Relaxed structures: Cr2Co

One point defect at a time was put into Cr2Co: Cr vacancy; Co vacancy; Cr-on-Co antisite. The perfect cell has 27 atoms. Its lattice was held, and the atoms relaxed.

A neutral Cr vacancy in Cr2Co (I4/mmm), 27-atom cell, relaxed in r2SCAN:
{"group": "I4mm", "cell": {"a": 7.268, "c": 11.125}, "sites": [["Co", "2a", 0, 0, 0.6713], ["Co", "8c", 0.1666, 0.1666, 0.1707], ["Co", "8d", 0, 0.3355, 0.6593], ["Cr", "2a", 0, 0, 0.3268], ["Cr", "8c", 0.168, 0.168, 0.5081], ["Cr", "8c", 0.1695, 0.1695, 0.8236], ["Cr", "8d", 0, 0.3135, 0.0088], ["Cr", "8d", 0, 0.3371, 0.3279]]}

A neutral Cr vacancy in Cr2Co (I4/mmm), 27-atom cell, relaxed in PBEsol:
{"group": "I4mm", "cell": {"a": 7.251, "c": 11.052}, "sites": [["Co", "2a", 0, 0, 0.67], ["Co", "8c", 0.1665, 0.1665, 0.1714], ["Co", "8d", 0, 0.3354, 0.6597], ["Cr", "2a", 0, 0, 0.3276], ["Cr", "8c", 0.1684, 0.1684, 0.5077], ["Cr", "8c", 0.1693, 0.1693, 0.8235], ["Cr", "8d", 0, 0.313, 0.0079], ["Cr", "8d", 0, 0.3376, 0.3285]]}

A neutral Co vacancy in Cr2Co (I4/mmm), 27-atom cell, relaxed in r2SCAN:
{"group": "I4/mmm", "cell": {"a": 7.268, "c": 11.125}, "sites": [["Co", "8h", 0.1676, 0.1676, 0.5], ["Co", "8i", 0, 0.3337, 0], ["Cr", "4e", 0, 0, 0.3436], ["Cr", "16m", 0.1634, 0.1634, 0.156], ["Cr", "16n", 0, 0.3315, 0.3405]]}

A neutral Co vacancy in Cr2Co (I4/mmm), 27-atom cell, relaxed in PBEsol:
{"group": "I4/mmm", "cell": {"a": 7.251, "c": 11.052}, "sites": [["Co", "8h", 0.168, 0.168, 0.5], ["Co", "8i", 0, 0.3338, 0], ["Cr", "4e", 0, 0, 0.3434], ["Cr", "16m", 0.1631, 0.1631, 0.1564], ["Cr", "16n", 0, 0.3315, 0.3404]]}

A neutral Cr-on-Co antisite in Cr2Co (I4/mmm), 27-atom cell, relaxed in r2SCAN:
{"group": "I4/mmm", "cell": {"a": 7.268, "c": 11.125}, "sites": [["Co", "8h", 0.1681, 0.1681, 0.5], ["Co", "8i", 0, 0.3327, 0], ["Cr", "2a", 0, 0, 0], ["Cr", "4e", 0, 0, 0.3448], ["Cr", "16m", 0.1679, 0.1679, 0.1621], ["Cr", "16n", 0, 0.3352, 0.3427]]}

A neutral Cr-on-Co antisite in Cr2Co (I4/mmm), 27-atom cell, relaxed in PBEsol:
{"group": "I4/mmm", "cell": {"a": 7.251, "c": 11.052}, "sites": [["Co", "8h", 0.1678, 0.1678, 0.5], ["Co", "8i", 0, 0.3331, 0], ["Cr", "2a", 0, 0, 0], ["Cr", "4e", 0, 0, 0.3434], ["Cr", "16m", 0.168, 0.168, 0.1617], ["Cr", "16n", 0, 0.3349, 0.3421]]}
